Relaxed structures: HgTe

In HgTe, every Hg atom was replaced by Mg, Zn or Cd. Each began in the structure of HgTe, and the atoms and the lattice relaxed within its symmetry.

HgTe (F-43m), relaxed in LDA:
{"group": "F-43m", "cell": {"a": 6.435}, "sites": [["Hg", "4a", 0, 0, 0], ["Te", "4c", 0.25, 0.25, 0.25]]}

CdTe (F-43m), held on the lattice of HgTe, relaxed in LDA:
{"group": "F-43m", "cell": {"a": 6.435}, "sites": [["Cd", "4a", 0, 0, 0], ["Te", "4c", 0.25, 0.25, 0.25]]}
